Relaxed structures: Ge3Si2C

One point defect at a time was put into Ge3Si2C: C vacancy; Ge vacancy (next to 3 Ge and 1 Si); C-on-Ge antisite (next to 3 Ge and 1 Si). The perfect cell has 24 atoms. Its lattice was held, and the atoms relaxed.

Ge3Si2C (P3m1), relaxed in LDA (CP2K):
{"group": "P3m1", "cell": {"a": 3.622, "c": 9.089}, "sites": [["C", "1b", "1/3", "2/3", 0.1663], ["Ge", "1a", 0, 0, 0.4918], ["Ge", "1b", "1/3", "2/3", 0.3839], ["Ge", "1c", "2/3", "1/3", 0.8496], ["Si", "1a", 0, 0, 0.7495], ["Si", "1c", "2/3", "1/3", 0.1089]]}

A neutral C vacancy in Ge3Si2C (P3m1), 24-atom cell, relaxed in r2SCAN (our DFT code):
{"group": "P3m1", "cell": {"a": 7.374, "c": 9.18}, "sites": [["C", "3d", 0.5134, 0.0268, 0.1764], ["Ge", "1a", 0, 0, 0.2172], ["Ge", "1b", "1/3", "2/3", 0.8458], ["Ge", "1c", "2/3", "1/3", 0.5056], ["Ge", "3d", 0.1468, 0.2937, 0.4884], ["Ge", "3d", 0.3329, 0.1664, 0.861], ["Ge", "3d", 0.5004, 0.0008, 0.3947], ["Si", "1b", "1/3", "2/3", 0.1128], ["Si", "1c", "2/3", "1/3", 0.7614], ["Si", "3d", 0.1638, 0.3277, 0.7541], ["Si", "3d", 0.3724, 0.1862, 0.1229]]}

A neutral C vacancy in Ge3Si2C (P3m1), 24-atom cell, relaxed in PBEsol (our DFT code):
{"group": "P3m1", "cell": {"a": 7.334, "c": 9.203}, "sites": [["C", "3d", 0.511, 0.0219, 0.1771], ["Ge", "1a", 0, 0, 0.2097], ["Ge", "1b", "1/3", "2/3", 0.8505], ["Ge", "1c", "2/3", "1/3", 0.5028], ["Ge", "3d", 0.0095, 0.5047, 0.3956], ["Ge", "3d", 0.1323, 0.2645, 0.4879], ["Ge", "3d", 0.3316, 0.1658, 0.8628], ["Si", "1b", "1/3", "2/3", 0.1165], ["Si", "1c", "2/3", "1/3", 0.7575], ["Si", "3d", 0.1647, 0.3294, 0.752], ["Si", "3d", 0.3727, 0.1864, 0.1241]]}

A neutral C vacancy in Ge3Si2C (P3m1), 24-atom cell, relaxed in LDA (CP2K):
{"group": "P3m1", "cell": {"a": 7.244, "c": 9.089}, "sites": [["C", "3d", 0.5101, 0.0202, 0.1777], ["Ge", "1a", 0, 0, 0.2125], ["Ge", "1b", "1/3", "2/3", 0.8492], ["Ge", "1c", "2/3", "1/3", 0.5013], ["Ge", "3d", 0.0055, 0.5028, 0.3965], ["Ge", "3d", 0.1384, 0.2769, 0.4884], ["Ge", "3d", 0.3329, 0.1665, 0.8617], ["Si", "1b", "1/3", "2/3", 0.1145], ["Si", "1c", "2/3", "1/3", 0.7569], ["Si", "3d", 0.1644, 0.3288, 0.7529], ["Si", "3d", 0.3707, 0.1853, 0.1232]]}

A neutral Ge vacancy (next to 3 Ge and 1 Si) in Ge3Si2C (P3m1), 24-atom cell, relaxed in r2SCAN (our DFT code):
{"group": "P3m1", "cell": {"a": 7.374, "c": 9.18}, "sites": [["C", "1c", "2/3", "1/3", 0.1679], ["C", "3d", 0.1716, 0.3431, 0.1692], ["Ge", "1a", 0, 0, 0.8526], ["Ge", "1c", "2/3", "1/3", 0.3861], ["Ge", "3d", 0.0141, 0.507, 0.8458], ["Ge", "3d", 0.1936, 0.3872, 0.3899], ["Ge", "3d", 0.3252, 0.1626, 0.4921], ["Si", "1a", 0, 0, 0.1151], ["Si", "1b", "1/3", "2/3", 0.7196], ["Si", "3d", 0.0062, 0.5031, 0.1068], ["Si", "3d", 0.3364, 0.1682, 0.7514]]}

A neutral Ge vacancy (next to 3 Ge and 1 Si) in Ge3Si2C (P3m1), 24-atom cell, relaxed in PBEsol (our DFT code):
{"group": "P3m1", "cell": {"a": 7.334, "c": 9.203}, "sites": [["C", "1c", "2/3", "1/3", 0.1671], ["C", "3d", 0.1717, 0.3434, 0.1696], ["Ge", "1a", 0, 0, 0.8569], ["Ge", "1c", "2/3", "1/3", 0.3851], ["Ge", "3d", 0.0219, 0.511, 0.8471], ["Ge", "3d", 0.2013, 0.4025, 0.3896], ["Ge", "3d", 0.3177, 0.1588, 0.4925], ["Si", "1a", 0, 0, 0.1195], ["Si", "1b", "1/3", "2/3", 0.7028], ["Si", "3d", 0.0075, 0.5037, 0.1082], ["Si", "3d", 0.3378, 0.1689, 0.7515]]}

A neutral Ge vacancy (next to 3 Ge and 1 Si) in Ge3Si2C (P3m1), 24-atom cell, relaxed in LDA (CP2K):
{"group": "P3m1", "cell": {"a": 7.244, "c": 9.089}, "sites": [["C", "1b", "1/3", "2/3", 0.1682], ["C", "3d", 0.3241, 0.1621, 0.1703], ["Ge", "1b", "1/3", "2/3", 0.3862], ["Ge", "1c", "2/3", "1/3", 0.8556], ["Ge", "3d", 0.1567, 0.3133, 0.8464], ["Ge", "3d", 0.2701, 0.1351, 0.3904], ["Ge", "3d", 0.506, 0.012, 0.4919], ["Si", "1a", 0, 0, 0.7052], ["Si", "1c", "2/3", "1/3", 0.1188], ["Si", "3d", 0.0042, 0.5021, 0.751], ["Si", "3d", 0.1636, 0.3273, 0.1076]]}

A neutral C-on-Ge antisite (next to 3 Ge and 1 Si) in Ge3Si2C (P3m1), 24-atom cell, relaxed in r2SCAN (our DFT code):
{"group": "P3m1", "cell": {"a": 7.374, "c": 9.18}, "sites": [["C", "1a", 0, 0, 0.4853], ["C", "1b", "1/3", "2/3", 0.1603], ["C", "3d", 0.3026, 0.1513, 0.1754], ["Ge", "1b", "1/3", "2/3", 0.379], ["Ge", "1c", "2/3", "1/3", 0.8565], ["Ge", "3d", 0.0005, 0.5002, 0.493], ["Ge", "3d", 0.1578, 0.3157, 0.8394], ["Ge", "3d", 0.2982, 0.1491, 0.3975], ["Si", "1a", 0, 0, 0.7008], ["Si", "1c", "2/3", "1/3", 0.1236], ["Si", "3d", 0.0017, 0.5008, 0.7532], ["Si", "3d", 0.1542, 0.3084, 0.1063]]}

A neutral C-on-Ge antisite (next to 3 Ge and 1 Si) in Ge3Si2C (P3m1), 24-atom cell, relaxed in PBEsol (our DFT code):
{"group": "P3m1", "cell": {"a": 7.334, "c": 9.203}, "sites": [["C", "1a", 0, 0, 0.4836], ["C", "1b", "1/3", "2/3", 0.1575], ["C", "3d", 0.3038, 0.1519, 0.175], ["Ge", "1b", "1/3", "2/3", 0.3758], ["Ge", "1c", "2/3", "1/3", 0.8603], ["Ge", "3d", 0.0002, 0.5001, 0.4939], ["Ge", "3d", 0.1562, 0.3125, 0.8406], ["Ge", "3d", 0.2977, 0.1488, 0.396], ["Si", "1a", 0, 0, 0.6968], ["Si", "1c", "2/3", "1/3", 0.1282], ["Si", "3d", 0.0017, 0.5009, 0.7534], ["Si", "3d", 0.1541, 0.3082, 0.1071]]}

A neutral C-on-Ge antisite (next to 3 Ge and 1 Si) in Ge3Si2C (P3m1), 24-atom cell, relaxed in LDA (CP2K):
{"group": "P3m1", "cell": {"a": 7.244, "c": 9.089}, "sites": [["C", "1a", 0, 0, 0.4829], ["C", "1b", "1/3", "2/3", 0.1604], ["C", "3d", 0.3082, 0.1541, 0.1758], ["Ge", "1b", "1/3", "2/3", 0.3793], ["Ge", "1c", "2/3", "1/3", 0.8574], ["Ge", "3d", 0.0005, 0.5002, 0.4928], ["Ge", "3d", 0.1572, 0.3143, 0.8402], ["Ge", "3d", 0.2996, 0.1498, 0.3972], ["Si", "1a", 0, 0, 0.6983], ["Si", "1c", "2/3", "1/3", 0.1248], ["Si", "3d", 0.0021, 0.501, 0.7527], ["Si", "3d", 0.1568, 0.3136, 0.107]]}
